Relaxed structures: FeAl

The outermost plane of Al on both faces of a (110) film of FeAl was replaced by Ti, Co or Rh. The film has 8 atoms in its cell. They relaxed, at the in-plane lattice that an earlier step gave it.

A (110) film of FeAl, about 8 Å thick, spin-polarized, relaxed in PBEsol:
8
Lattice="2.8453 0 0 0 4.0238 0 0 0 19.19" pbc="T T F"
Al 0 2.012 6.328
Fe 1.423 0 6.725
Fe 1.423 2.012 8.406
Al 0 0 8.73
Al 0 2.012 10.46
Fe 1.423 0 10.784
Fe 1.423 2.012 12.465
Al 0 0 12.862

A (110) film of FeAl, about 8 Å thick, with Ti for the outermost Al, spin-polarized, relaxed in PBEsol:
8
Lattice="2.8453 0 0 0 4.0238 0 0 0 19.5204" pbc="T T F"
Ti 0 2.012 6.681
Fe 1.423 0 6.78
Fe 1.423 2.012 8.69
Al 0 0 8.795
Al 0 2.012 10.725
Fe 1.423 0 10.83
Fe 1.423 2.012 12.741
Ti 0 0 12.84

A (110) film of FeAl, about 8 Å thick, with Co for the outermost Al, spin-polarized, relaxed in PBEsol:
8
Lattice="2.8453 0 0 0 4.0238 0 0 0 19.5204" pbc="T T F"
Fe 1.423 0 6.691
Co 0 2.012 6.857
Fe 1.423 2.012 8.694
Al 0 0 8.768
Fe 1.423 0 10.826
Al 0 2.012 10.752
Co 0 0 12.663
Fe 1.423 2.012 12.829

A (110) film of FeAl, about 8 Å thick, with Rh for the outermost Al, spin-polarized, relaxed in PBEsol:
8
Lattice="2.8453 0 0 0 4.0238 0 0 0 19.5204" pbc="T T F"
Fe 1.423 0 6.22
Rh 0 2.012 6.8
Al 0 0 8.385
Fe 1.423 2.012 9.041
Fe 1.423 0 10.48
Al 0 2.012 11.135
Rh 0 0 12.721
Fe 1.423 2.012 13.3
